Relaxed structures: V3W5

Biaxial strain was applied to V3W5 in the (110) plane. Positive strain is tensile. The atoms and the rest of the lattice relaxed, so that the only stress is the imposed one.

V3W5 (Im-3m), relaxed in N12 (VASP):
{"group": "Im-3m", "cell": {"a": 6.169}, "sites": [["V", "6b", 0, 0, 0.5], ["W", "2a", 0, 0, 0], ["W", "8c", 0.25, 0.25, 0.25]]}

V3W5 (Im-3m), relaxed in r2SCAN+rVV10 (our DFT code):
{"group": "Im-3m", "cell": {"a": 6.176}, "sites": [["V", "6b", 0, 0, 0.5], ["W", "2a", 0, 0, 0], ["W", "8c", 0.25, 0.25, 0.25]]}

V3W5 (Im-3m), -1.5% biaxial strain in the (110) plane, relaxed in r2SCAN (our DFT code):
{"group": "Fmmm", "cell": {"a": 6.098, "b": 8.624, "c": 8.898}, "sites": [["V", "4b", 0, 0, 0.5], ["V", "8c", 0, 0.25, 0.25], ["W", "4a", 0, 0, 0], ["W", "8d", 0.25, 0, 0.25], ["W", "8e", 0.25, 0.25, 0]]}

V3W5 (Im-3m), -1.5% biaxial strain in the (110) plane, relaxed in PBEsol (our DFT code):
{"group": "Fmmm", "cell": {"a": 6.067, "b": 8.579, "c": 8.84}, "sites": [["V", "4b", 0, 0, 0.5], ["V", "8c", 0, 0.25, 0.25], ["W", "4a", 0, 0, 0], ["W", "8d", 0.25, 0, 0.25], ["W", "8e", 0.25, 0.25, 0]]}

V3W5 (Im-3m), -1.5% biaxial strain in the (110) plane, relaxed in HSE06 (our DFT code):
{"group": "Fmmm", "cell": {"a": 6.081, "b": 8.6, "c": 8.901}, "sites": [["V", "4b", 0, 0, 0.5], ["V", "8c", 0, 0.25, 0.25], ["W", "4a", 0, 0, 0], ["W", "8d", 0.25, 0, 0.25], ["W", "8e", 0.25, 0.25, 0]]}

V3W5 (Im-3m), -0.75% biaxial strain in the (110) plane, relaxed in r2SCAN (our DFT code):
{"group": "Fmmm", "cell": {"a": 6.144, "b": 8.69, "c": 8.823}, "sites": [["V", "4b", 0, 0, 0.5], ["V", "8c", 0, 0.25, 0.25], ["W", "4a", 0, 0, 0], ["W", "8d", 0.25, 0, 0.25], ["W", "8e", 0.25, 0.25, 0]]}

V3W5 (Im-3m), -0.75% biaxial strain in the (110) plane, relaxed in PBEsol (our DFT code):
{"group": "Fmmm", "cell": {"a": 6.113, "b": 8.645, "c": 8.774}, "sites": [["V", "4b", 0, 0, 0.5], ["V", "8c", 0, 0.25, 0.25], ["W", "4a", 0, 0, 0], ["W", "8d", 0.25, 0, 0.25], ["W", "8e", 0.25, 0.25, 0]]}

V3W5 (Im-3m), -0.75% biaxial strain in the (110) plane, relaxed in HSE06 (our DFT code):
{"group": "Fmmm", "cell": {"a": 6.127, "b": 8.665, "c": 8.83}, "sites": [["V", "4b", 0, 0, 0.5], ["V", "8c", 0, 0.25, 0.25], ["W", "4a", 0, 0, 0], ["W", "8d", 0.25, 0, 0.25], ["W", "8e", 0.25, 0.25, 0]]}

V3W5 (Im-3m), +0.75% biaxial strain in the (110) plane, relaxed in r2SCAN (our DFT code):
{"group": "Fmmm", "cell": {"a": 6.237, "b": 8.692, "c": 8.821}, "sites": [["V", "4b", 0, 0, 0.5], ["V", "8c", 0, 0.25, 0.25], ["W", "4a", 0, 0, 0], ["W", "8d", 0.25, 0, 0.25], ["W", "8e", 0.25, 0.25, 0]]}

V3W5 (Im-3m), +0.75% biaxial strain in the (110) plane, relaxed in PBEsol (our DFT code):
{"group": "Fmmm", "cell": {"a": 6.205, "b": 8.647, "c": 8.775}, "sites": [["V", "4b", 0, 0, 0.5], ["V", "8c", 0, 0.25, 0.25], ["W", "4a", 0, 0, 0], ["W", "8d", 0.25, 0, 0.25], ["W", "8e", 0.25, 0.25, 0]]}

V3W5 (Im-3m), +1.5% biaxial strain in the (110) plane, relaxed in r2SCAN (our DFT code):
{"group": "Fmmm", "cell": {"a": 6.284, "b": 8.627, "c": 8.886}, "sites": [["V", "4b", 0, 0, 0.5], ["V", "8c", 0, 0.25, 0.25], ["W", "4a", 0, 0, 0], ["W", "8d", 0.25, 0, 0.25], ["W", "8e", 0.25, 0.25, 0]]}

V3W5 (Im-3m), +1.5% biaxial strain in the (110) plane, relaxed in PBEsol (our DFT code):
{"group": "Fmmm", "cell": {"a": 6.251, "b": 8.582, "c": 8.841}, "sites": [["V", "4b", 0, 0, 0.5], ["V", "8c", 0, 0.25, 0.25], ["W", "4a", 0, 0, 0], ["W", "8d", 0.25, 0, 0.25], ["W", "8e", 0.25, 0.25, 0]]}

V3W5 (Im-3m), +1.5% biaxial strain in the (110) plane, relaxed in N12 (VASP):
{"group": "Fmmm", "cell": {"a": 6.262, "b": 8.577, "c": 8.856}, "sites": [["V", "4b", 0, 0, 0.5], ["V", "8c", 0, 0.25, 0.25], ["W", "4a", 0, 0, 0], ["W", "8d", 0.25, 0, 0.25], ["W", "8e", 0.25, 0.25, 0]]}

V3W5 (Im-3m), +1.5% biaxial strain in the (110) plane, relaxed in r2SCAN+rVV10 (our DFT code):
{"group": "Fmmm", "cell": {"a": 6.268, "b": 8.606, "c": 8.865}, "sites": [["V", "4b", 0, 0, 0.5], ["V", "8c", 0, 0.25, 0.25], ["W", "4a", 0, 0, 0], ["W", "8d", 0.25, 0, 0.25], ["W", "8e", 0.25, 0.25, 0]]}

V3W5 (Im-3m), +1.5% biaxial strain in the (110) plane, relaxed in HSE06 (our DFT code):
{"group": "Fmmm", "cell": {"a": 6.266, "b": 8.568, "c": 8.862}, "sites": [["V", "4b", 0, 0, 0.5], ["V", "8c", 0, 0.25, 0.25], ["W", "4a", 0, 0, 0], ["W", "8d", 0.25, 0, 0.25], ["W", "8e", 0.25, 0.25, 0]]}

V3W5 (Im-3m), +1.5% biaxial strain in the (110) plane, other dimensions held, relaxed in r2SCAN (our DFT code):
{"group": "Fmmm", "cell": {"a": 6.284, "b": 8.755, "c": 8.886}, "sites": [["V", "4b", 0, 0, 0.5], ["V", "8c", 0, 0.25, 0.25], ["W", "4a", 0, 0, 0], ["W", "8d", 0.25, 0, 0.25], ["W", "8e", 0.25, 0.25, 0]]}

V3W5 (Im-3m), +1.5% biaxial strain in the (110) plane, other dimensions held, relaxed in PBEsol (our DFT code):
{"group": "Fmmm", "cell": {"a": 6.251, "b": 8.71, "c": 8.841}, "sites": [["V", "4b", 0, 0, 0.5], ["V", "8c", 0, 0.25, 0.25], ["W", "4a", 0, 0, 0], ["W", "8d", 0.25, 0, 0.25], ["W", "8e", 0.25, 0.25, 0]]}

V3W5 (Im-3m), +1.5% biaxial strain in the (110) plane, other dimensions held, relaxed in HSE06 (our DFT code):
{"group": "Fmmm", "cell": {"a": 6.266, "b": 8.731, "c": 8.862}, "sites": [["V", "4b", 0, 0, 0.5], ["V", "8c", 0, 0.25, 0.25], ["W", "4a", 0, 0, 0], ["W", "8d", 0.25, 0, 0.25], ["W", "8e", 0.25, 0.25, 0]]}
